Relaxed structures: SbNbTe4

In SbNbTe4, one Nb atom in 4 was replaced by Mo, Sn or Re. All runs used one cell of 24 atoms, in which the atoms and the lattice relaxed.

SbNbTe4 (P2/m), relaxed in PBEsol (VASP):
{"group": "P2/m", "cell": {"a": 6.241, "b": 3.806, "c": 7.408, "beta": 92.97}, "sites": [["Nb", "1a", 0, 0, 0], ["Sb", "1f", 0, 0.5, 0.5], ["Te", "2m", 0.2742, 0, 0.3039], ["Te", "2n", 0.2681, 0.5, 0.8475]]}

Mo substituting for Nb in SbNbTe4 (P2/m), 1 in 4, relaxed in PBEsol (VASP):
{"group": "C2/m", "cell": {"a": 12.398, "b": 15.038, "c": 9.406, "beta": 127.6}, "sites": [["Mo", "2a", 0, 0, 0], ["Nb", "2b", 0, 0.5, 0], ["Nb", "4g", 0, 0.242, 0], ["Sb", "8j", 0.2456, 0.125, 0.5031], ["Te", "4i", 0.013, 0, 0.2973], ["Te", "4i", 0.0147, 0.5, 0.3023], ["Te", "8j", 0.0137, 0.2511, 0.3029], ["Te", "8j", 0.2089, 0.3729, 0.148], ["Te", "8j", 0.2099, 0.1205, 0.1556]]}

Sn substituting for Nb in SbNbTe4 (P2/m), 1 in 4, relaxed in PBEsol (VASP):
{"group": "C2/m", "cell": {"a": 12.238, "b": 15.802, "c": 9.387, "beta": 128.02}, "sites": [["Nb", "2b", 0, 0.5, 0], ["Nb", "4g", 0, 0.2713, 0], ["Sb", "8j", 0.2435, 0.1257, 0.4887], ["Sn", "2a", 0, 0, 0], ["Te", "4i", 0.0166, 0, 0.328], ["Te", "4i", 0.0243, 0.5, 0.3146], ["Te", "8j", 0.0113, 0.2537, 0.3015], ["Te", "8j", 0.2058, 0.1401, 0.149], ["Te", "8j", 0.2156, 0.3819, 0.1516]]}

Re substituting for Nb in SbNbTe4 (P2/m), 1 in 4, relaxed in PBEsol (VASP):
{"group": "C2/m", "cell": {"a": 12.443, "b": 14.956, "c": 9.385, "beta": 127.54}, "sites": [["Nb", "2b", 0, 0.5, 0], ["Nb", "4g", 0, 0.2336, 0], ["Re", "2a", 0, 0, 0], ["Sb", "8j", 0.2405, 0.1253, 0.5091], ["Te", "4i", 0.01, 0, 0.2929], ["Te", "4i", 0.0201, 0.5, 0.3061], ["Te", "8j", 0.0136, 0.2527, 0.3029], ["Te", "8j", 0.2055, 0.371, 0.1383], ["Te", "8j", 0.2108, 0.1173, 0.1627]]}
